Relaxed structures: Cs2RbNbOF5

In Cs2RbNbOF5, one Nb atom in 4 was replaced by In or Ta. All runs used one cell of 40 atoms, in which the atoms and the lattice relaxed.

Cs2RbNbOF5 (I4mm), relaxed in r2SCAN+SOC:
{"group": "I4mm", "cell": {"a": 6.673, "c": 9.357}, "sites": [["Cs", "4b", 0, 0.5, 0.0038], ["F", "2a", 0, 0, 0.4701], ["F", "8c", 0.2174, 0.2174, 0.27], ["Nb", "2a", 0, 0, 0.2425], ["O", "2a", 0, 0, 0.0522], ["Rb", "2a", 0, 0, 0.7566]]}

Cs2RbNbOF5 (I4mm), relaxed in HSE06:
{"group": "I4mm", "cell": {"a": 6.724, "c": 9.427}, "sites": [["Cs", "4b", 0, 0.5, 0.0025], ["F", "2a", 0, 0, 0.4692], ["F", "8c", 0.2157, 0.2157, 0.2697], ["Nb", "2a", 0, 0, 0.2428], ["O", "2a", 0, 0, 0.0552], ["Rb", "2a", 0, 0, 0.7578]]}

Cs2RbNbOF5 (I4mm), relaxed in HSEsol:
{"group": "I4mm", "cell": {"a": 6.612, "c": 9.284}, "sites": [["Cs", "4b", 0, 0.5, 0.0025], ["F", "2a", 0, 0, 0.4699], ["F", "8c", 0.2171, 0.2171, 0.2704], ["Nb", "2a", 0, 0, 0.2427], ["O", "2a", 0, 0, 0.0524], ["Rb", "2a", 0, 0, 0.7571]]}

In substituting for Nb in Cs2RbNbOF5 (I4mm), 1 in 4, relaxed in r2SCAN:
{"group": "I4mm", "cell": {"a": 9.448, "c": 18.824}, "sites": [["Cs", "8c", 0.2317, 0.2317, 0.9943], ["Cs", "8c", 0.2426, 0.2426, 0.7509], ["F", "2a", 0, 0, 0.2655], ["F", "2a", 0, 0, 0.7614], ["F", "4b", 0, 0.5, 0.0172], ["F", "8d", 0, 0.2134, 0.3646], ["F", "8d", 0, 0.2255, 0.8605], ["F", "8d", 0, 0.2864, 0.6177], ["F", "8d", 0, 0.2866, 0.1172], ["In", "2a", 0, 0, 0.8751], ["Nb", "2a", 0, 0, 0.3777], ["Nb", "4b", 0, 0.5, 0.1299], ["O", "2a", 0, 0, 0.4714], ["O", "2a", 0, 0, 0.9814], ["O", "4b", 0, 0.5, 0.224], ["Rb", "2a", 0, 0, 0.1223], ["Rb", "2a", 0, 0, 0.6173], ["Rb", "4b", 0, 0.5, 0.3735]]}

In substituting for Nb in Cs2RbNbOF5 (I4mm), 1 in 4, relaxed in PBEsol:
{"group": "I4mm", "cell": {"a": 9.407, "c": 18.757}, "sites": [["Cs", "8c", 0.2298, 0.2298, 0.9951], ["Cs", "8c", 0.2414, 0.2414, 0.752], ["F", "2a", 0, 0, 0.2647], ["F", "2a", 0, 0, 0.761], ["F", "4b", 0, 0.5, 0.0169], ["F", "8d", 0, 0.2137, 0.3637], ["F", "8d", 0, 0.2268, 0.8607], ["F", "8d", 0, 0.2861, 0.6178], ["F", "8d", 0, 0.2863, 0.1167], ["In", "2a", 0, 0, 0.8754], ["Nb", "2a", 0, 0, 0.3768], ["Nb", "4b", 0, 0.5, 0.1296], ["O", "2a", 0, 0, 0.4711], ["O", "2a", 0, 0, 0.9822], ["O", "4b", 0, 0.5, 0.2243], ["Rb", "2a", 0, 0, 0.1227], ["Rb", "2a", 0, 0, 0.6163], ["Rb", "4b", 0, 0.5, 0.3733]]}

In substituting for Nb in Cs2RbNbOF5 (I4mm), 1 in 4, relaxed in r2SCAN+SOC:
{"group": "I4mm", "cell": {"a": 9.448, "c": 18.824}, "sites": [["Cs", "8c", 0.2318, 0.2318, 0.9943], ["Cs", "8c", 0.2426, 0.2426, 0.751], ["F", "2a", 0, 0, 0.2656], ["F", "2a", 0, 0, 0.7614], ["F", "4b", 0, 0.5, 0.0172], ["F", "8d", 0, 0.2134, 0.3646], ["F", "8d", 0, 0.2255, 0.8605], ["F", "8d", 0, 0.2865, 0.6177], ["F", "8d", 0, 0.2866, 0.1172], ["In", "2a", 0, 0, 0.8752], ["Nb", "2a", 0, 0, 0.3777], ["Nb", "4b", 0, 0.5, 0.1298], ["O", "2a", 0, 0, 0.4714], ["O", "2a", 0, 0, 0.9814], ["O", "4b", 0, 0.5, 0.2239], ["Rb", "2a", 0, 0, 0.1222], ["Rb", "2a", 0, 0, 0.6173], ["Rb", "4b", 0, 0.5, 0.3735]]}

In substituting for Nb in Cs2RbNbOF5 (I4mm), 1 in 4, relaxed in HSE06:
{"group": "I4mm", "cell": {"a": 9.531, "c": 18.973}, "sites": [["Cs", "8c", 0.2289, 0.2289, 0.9948], ["Cs", "8c", 0.2413, 0.2413, 0.7516], ["F", "2a", 0, 0, 0.2658], ["F", "2a", 0, 0, 0.7624], ["F", "4b", 0, 0.5, 0.0177], ["F", "8d", 0, 0.211, 0.3643], ["F", "8d", 0, 0.2246, 0.8613], ["F", "8d", 0, 0.2884, 0.618], ["F", "8d", 0, 0.2886, 0.1171], ["In", "2a", 0, 0, 0.8754], ["Nb", "2a", 0, 0, 0.3771], ["Nb", "4b", 0, 0.5, 0.1296], ["O", "2a", 0, 0, 0.4693], ["O", "2a", 0, 0, 0.9807], ["O", "4b", 0, 0.5, 0.2223], ["Rb", "2a", 0, 0, 0.1224], ["Rb", "2a", 0, 0, 0.6156], ["Rb", "4b", 0, 0.5, 0.3727]]}

In substituting for Nb in Cs2RbNbOF5 (I4mm), 1 in 4, relaxed in HSEsol:
{"group": "I4mm", "cell": {"a": 9.373, "c": 18.685}, "sites": [["Cs", "8c", 0.2292, 0.2292, 0.9953], ["Cs", "8c", 0.241, 0.241, 0.7513], ["F", "2a", 0, 0, 0.2653], ["F", "2a", 0, 0, 0.7616], ["F", "4b", 0, 0.5, 0.0174], ["F", "8d", 0, 0.2125, 0.3639], ["F", "8d", 0, 0.2253, 0.8607], ["F", "8d", 0, 0.2866, 0.6179], ["F", "8d", 0, 0.2869, 0.1168], ["In", "2a", 0, 0, 0.8753], ["Nb", "2a", 0, 0, 0.377], ["Nb", "4b", 0, 0.5, 0.1299], ["O", "2a", 0, 0, 0.4705], ["O", "2a", 0, 0, 0.9815], ["O", "4b", 0, 0.5, 0.2239], ["Rb", "2a", 0, 0, 0.1226], ["Rb", "2a", 0, 0, 0.6161], ["Rb", "4b", 0, 0.5, 0.3732]]}

Ta substituting for Nb in Cs2RbNbOF5 (I4mm), 1 in 4, relaxed in r2SCAN:
{"group": "I4mm", "cell": {"a": 9.443, "c": 18.725}, "sites": [["Cs", "8c", 0.2433, 0.2433, 0.2445], ["Cs", "8c", 0.246, 0.246, 0.5014], ["F", "2a", 0, 0, 0.2642], ["F", "2a", 0, 0, 0.7657], ["F", "4b", 0, 0.5, 0.0154], ["F", "8d", 0, 0.2116, 0.8645], ["F", "8d", 0, 0.2187, 0.3643], ["F", "8d", 0, 0.2807, 0.1158], ["F", "8d", 0, 0.2809, 0.6152], ["Nb", "2a", 0, 0, 0.3789], ["Nb", "4b", 0, 0.5, 0.1296], ["O", "2a", 0, 0, 0.4742], ["O", "2a", 0, 0, 0.9727], ["O", "4b", 0, 0.5, 0.2249], ["Rb", "2a", 0, 0, 0.1195], ["Rb", "2a", 0, 0, 0.6228], ["Rb", "4b", 0, 0.5, 0.372], ["Ta", "2a", 0, 0, 0.8772]]}

Ta substituting for Nb in Cs2RbNbOF5 (I4mm), 1 in 4, relaxed in PBEsol:
{"group": "I4mm", "cell": {"a": 9.384, "c": 18.647}, "sites": [["Cs", "8c", 0.2431, 0.2431, 0.2452], ["Cs", "8c", 0.2462, 0.2462, 0.5021], ["F", "2a", 0, 0, 0.2638], ["F", "2a", 0, 0, 0.7651], ["F", "4b", 0, 0.5, 0.0151], ["F", "8d", 0, 0.2131, 0.8642], ["F", "8d", 0, 0.2188, 0.364], ["F", "8d", 0, 0.2805, 0.1159], ["F", "8d", 0, 0.2808, 0.6148], ["Nb", "2a", 0, 0, 0.3786], ["Nb", "4b", 0, 0.5, 0.1294], ["O", "2a", 0, 0, 0.4745], ["O", "2a", 0, 0, 0.9734], ["O", "4b", 0, 0.5, 0.2252], ["Rb", "2a", 0, 0, 0.1193], ["Rb", "2a", 0, 0, 0.6227], ["Rb", "4b", 0, 0.5, 0.3719], ["Ta", "2a", 0, 0, 0.8771]]}

Ta substituting for Nb in Cs2RbNbOF5 (I4mm), 1 in 4, relaxed in r2SCAN+SOC:
{"group": "I4mm", "cell": {"a": 9.441, "c": 18.724}, "sites": [["Cs", "8c", 0.2435, 0.2435, 0.2445], ["Cs", "8c", 0.2462, 0.2462, 0.5013], ["F", "2a", 0, 0, 0.2642], ["F", "2a", 0, 0, 0.7657], ["F", "4b", 0, 0.5, 0.0154], ["F", "8d", 0, 0.2116, 0.8645], ["F", "8d", 0, 0.2188, 0.3644], ["F", "8d", 0, 0.2808, 0.1159], ["F", "8d", 0, 0.281, 0.6152], ["Nb", "2a", 0, 0, 0.3789], ["Nb", "4b", 0, 0.5, 0.1296], ["O", "2a", 0, 0, 0.4743], ["O", "2a", 0, 0, 0.9727], ["O", "4b", 0, 0.5, 0.2249], ["Rb", "2a", 0, 0, 0.1195], ["Rb", "2a", 0, 0, 0.6228], ["Rb", "4b", 0, 0.5, 0.372], ["Ta", "2a", 0, 0, 0.8772]]}

Ta substituting for Nb in Cs2RbNbOF5 (I4mm), 1 in 4, relaxed in HSE06:
{"group": "I4mm", "cell": {"a": 9.535, "c": 18.884}, "sites": [["Cs", "8c", 0.2373, 0.2373, 0.2417], ["Cs", "8c", 0.2405, 0.2405, 0.505], ["F", "2a", 0, 0, 0.2641], ["F", "2a", 0, 0, 0.7668], ["F", "4b", 0, 0.5, 0.016], ["F", "8d", 0, 0.2056, 0.8649], ["F", "8d", 0, 0.2178, 0.3642], ["F", "8d", 0, 0.2807, 0.1165], ["F", "8d", 0, 0.281, 0.6153], ["Nb", "2a", 0, 0, 0.3789], ["Nb", "4b", 0, 0.5, 0.1298], ["O", "2a", 0, 0, 0.4732], ["O", "2a", 0, 0, 0.9701], ["O", "4b", 0, 0.5, 0.224], ["Rb", "2a", 0, 0, 0.1168], ["Rb", "2a", 0, 0, 0.624], ["Rb", "4b", 0, 0.5, 0.3712], ["Ta", "2a", 0, 0, 0.8763]]}

Ta substituting for Nb in Cs2RbNbOF5 (I4mm), 1 in 4, relaxed in HSEsol:
{"group": "I4mm", "cell": {"a": 9.373, "c": 18.596}, "sites": [["Cs", "8c", 0.2377, 0.2377, 0.2416], ["Cs", "8c", 0.2412, 0.2412, 0.5049], ["F", "2a", 0, 0, 0.2636], ["F", "2a", 0, 0, 0.7661], ["F", "4b", 0, 0.5, 0.0158], ["F", "8d", 0, 0.208, 0.8647], ["F", "8d", 0, 0.2188, 0.3636], ["F", "8d", 0, 0.2795, 0.1163], ["F", "8d", 0, 0.2799, 0.615], ["Nb", "2a", 0, 0, 0.3788], ["Nb", "4b", 0, 0.5, 0.13], ["O", "2a", 0, 0, 0.4744], ["O", "2a", 0, 0, 0.9715], ["O", "4b", 0, 0.5, 0.2254], ["Rb", "2a", 0, 0, 0.1176], ["Rb", "2a", 0, 0, 0.6238], ["Rb", "4b", 0, 0.5, 0.3717], ["Ta", "2a", 0, 0, 0.8764]]}
